Orthorhombic MgEuAg from first principles

The starting structure is Materials Project mp-1212683.

Method
VASP relaxed the atoms and the lattice in PBE+U, with PBE PAW potentials (Mg, Ag, Eu), a 520 eV cutoff, Gaussian smearing of 0.1 eV, U = 6 eV on Eu f and 4×6×3 k-points along the computed cell's own vectors. The spins are collinear and spin–orbit coupling is left out, so no moment has an orbital part. An atom's moment is the part within a sphere round it, so the atoms' moments needn't add up to the cell's. In a test, a search of spin orders like the one below ended with antiparallel spins for three in four known antiferromagnets, and with parallel ones for seven in eight ferromagnets.

Computing times, on virtual CPUs of a shared Intel Xeon server
Method | k-points | Work | Runs | Total CPU time
PBE+U (VASP) | 4×6×3 | 1 cell of 12 atoms, relaxed | 7 | 24 h
A total includes any relaxation, mostly from another method's geometry, and further runs for band edges, spin states, other properties or references, whose cells and meshes can differ.

The PBE+U formation energy is against the pure elements, each relaxed by the same method, and has no fitted corrections. In a test on known compounds, such values lay typically 0.05 eV per atom from measured enthalpies, and over 0.18 in one case of ten. It doesn't show whether the crystal is stable against other compounds.

Results
Net spin moment of the 12-atom cell: PBE+U gives 29.07 μB
Formation energy: PBE+U gives −0.275 eV/atom
Volume: PBE+U gives 27.40 Å³ per atom

In PBE+U the state given has parallel spins, and no gap or one of under 0.1 eV. Its spins started with sizes of 7 μB on Eu. The crystal was first relaxed from a start with parallel spins, and two other patterns of signs were then tried at that geometry. The first state is the one given. The nearest other had antiparallel spins that cancel, and lay 2 meV per atom of Eu above it. So small a difference leaves the true order open. The relaxation kept the symmetry of the atoms and their starting spins. Any distortions of under 0.02 Å were then averaged out.

Structure
The crystal is orthorhombic (Pnma). Its 12-atom cell in extended XYZ format, in Å:
12
Lattice="7.7621 0 0 0 4.7413 0 0 0 8.9335" pbc="T T T"
Mg 4.964 1.185 3.93
Mg 2.798 3.556 5.003
Mg 6.679 3.556 8.397
Mg 1.083 1.185 0.537
Ag 6.016 1.185 1.096
Ag 1.746 3.556 7.837
Ag 5.627 3.556 5.563
Ag 2.135 1.185 3.37
Eu 4.119 1.185 7.338
Eu 3.643 3.556 1.596
Eu 7.524 3.556 2.871
Eu 0.238 1.185 6.062

Spin moments in μB, in the same order of atoms:
PBE+U: 0.00 0.00 0.00 0.00 0.00 0.00 0.00 0.00 6.76 6.76 6.76 6.76

Experiment
The measured lattice constant b is 4.63 Å (Fickenscher et al., 2001), while PBE+U gives 4.741 Å. The measured lattice constant a is 7.774 Å (Fickenscher et al., 2001), while PBE+U gives 7.762 Å. The measured lattice constant c is 8.988 Å (Fickenscher et al., 2001), while PBE+U gives 8.934 Å. The measured magnetic order is ferromagnetic (Hartmann et al., 2005; one of 2 reports).